Crystal record: RhPtCo3Al10 (Pm)

This crystal was derived from RhPtCu3Al10 (Pm; itself made from Al2Cu by substitution) by replacing Cu by Co.

How was it computed?
We optimised the atoms and lattice with plane-wave PBEsol, keeping the symmetry. For comparison we relaxed it with the machine-learned potential MACE-MPA-0 and r2SCAN.

Computing times, on virtual CPUs of a shared Intel Xeon (Granite Rapids) server
Method | k-points | One run
PBEsol | 7×8×3 | 2.6 min on 2 CPUs
r2SCAN | 7×8×3 | 2 min on 2 CPUs
MACE-MPA-0 | n/a | under 1 s on 1 CPU
One run is the wall time to compute the 15-atom cell from scratch, at fixed geometry with those k-points, plus any analysis of its bands, orbitals and charges, which differs between methods.

The density of states is a broadened average over interpolated bands, and can be 20% or more from the value at the Fermi level itself. The properties listed below are for a state with no moment on Co.

What does the calculation predict?
Property | PBEsol | MACE-MPA-0 | r2SCAN
Formation energy (eV/atom) | −0.509 | −0.525 | −0.507
Volume per atom (Å³) | 15.55 | 15.78 | 15.62
Bulk modulus (GPa) | n/a | 135 | n/a
Density of states within 0.4 eV of E_F (states/eV per atom) | 0.43 | n/a | 0.37

It has no band gap in PBEsol, and the states at the Fermi level are mainly Al p and Co d.

What is known of its stability?
At 0 K, MACE-MPA-0 finds it unstable, with imaginary vibration in a supercell of 60 atoms (down to 43i cm⁻¹).

Where are the atoms?
Monoclinic, Pm (No. 6), with a = 4.978 Å, b = 4.158 Å, c = 11.512 Å, β = 101.7°
Al 1b (0.043, 1/2, 0.8993), 1a (0.508, 0, 0.0087), 1b (0.914, 1/2, 0.1069), 1a (0.303, 0, 0.2006), 1b (0.699, 1/2, 0.2964), 1a (0.092, 0, 0.3925), 1b (0.492, 1/2, 0.4872), 1a (0.894, 0, 0.5921), 1b (0.356, 1/2, 0.7107), 1a (0.701, 0, 0.8054)
Co 1a (0.002, 0, 0.0069), 1a (0.801, 0, 0.1998), 1a (0.600, 0, 0.3942)
Rh 1a (0.397, 0, 0.5943)
Pt 1a (0.197, 0, 0.8048)